Orthorhombic Gd2VC4 from first principles

The starting structure is that of Er2MnC4 (Ibam), with Er replaced by Gd, and Mn replaced by V.

VASP relaxed the atoms and the lattice in PBE+U, with PBE PAW potentials (C, V_pv, Gd), a 520 eV cutoff, Gaussian smearing of 0.1 eV, U = 6 eV on Gd f and 6×6×6 k-points along the computed cell's own vectors. The spins are collinear and spin–orbit coupling is left out, so no moment has an orbital part. An atom's moment is the part within a sphere round it, so the atoms' moments needn't add up to the cell's. In a test, such moments on V to Ni lay typically 0.2 to 0.4 μB from measured ordered moments. In a test, a search of spin orders like the one below ended with antiparallel spins for three in four known antiferromagnets, and with parallel ones for seven in eight ferromagnets.

Computing times, on virtual CPUs of a shared Intel Xeon server
Method | k-points | Work | Runs | Total CPU time
PBE+U (VASP) | 6×6×6 | 1 cell of 14 atoms, relaxed | 8 | 24 h
A total includes any relaxation, mostly from another method's geometry, and further runs for band edges, spin states, other properties or references, whose cells and meshes can differ.

The PBE+U formation energy is against the pure elements, each relaxed by the same method, and has no fitted corrections. In a test on known compounds, such values lay typically 0.05 eV per atom from measured enthalpies, and over 0.18 in one case of ten. It doesn't show whether the crystal is stable against other compounds.

The crystal is orthorhombic, Ibam (No. 72), with a = 7.898 Å, b = 9.633 Å, c = 5.174 Å. These and the sites are of the conventional cell, and the computed one has 14 atoms.

Element | Site | Position | Spin moment in PBE+U (μB)
C | 8j | 0.1842, 0.0817, 0 | 0.02
C | 8j | 0.3479, 0.1258, 0 | −0.08
V | 4a | 0, 0, 1/4 | −0.95
Gd | 8j | 0.1521, 0.3519, 0 | 6.87

Property | Method and value
Net spin moment of the 14-atom cell | PBE+U gives 25.82 μB
Formation energy | PBE+U gives −0.177 eV/atom
Volume | PBE+U gives 14.06 Å³ per atom

In PBE+U the state given has antiparallel spins that don't cancel, and no gap or one of under 0.1 eV. Its spins started with sizes of 2.5 μB on V and 7 μB on Gd. The crystal was first relaxed from a start with the spin of Gd opposed to those of the 3d metals, and two other patterns of signs were then tried at that geometry. The first state is the one given. The nearest other had antiparallel spins that cancel, and lay 7 meV per atom of Gd or V above it. So small a difference leaves the true order open. The relaxation kept the symmetry of the atoms and their starting spins. Any distortions of under 0.02 Å were then averaged out.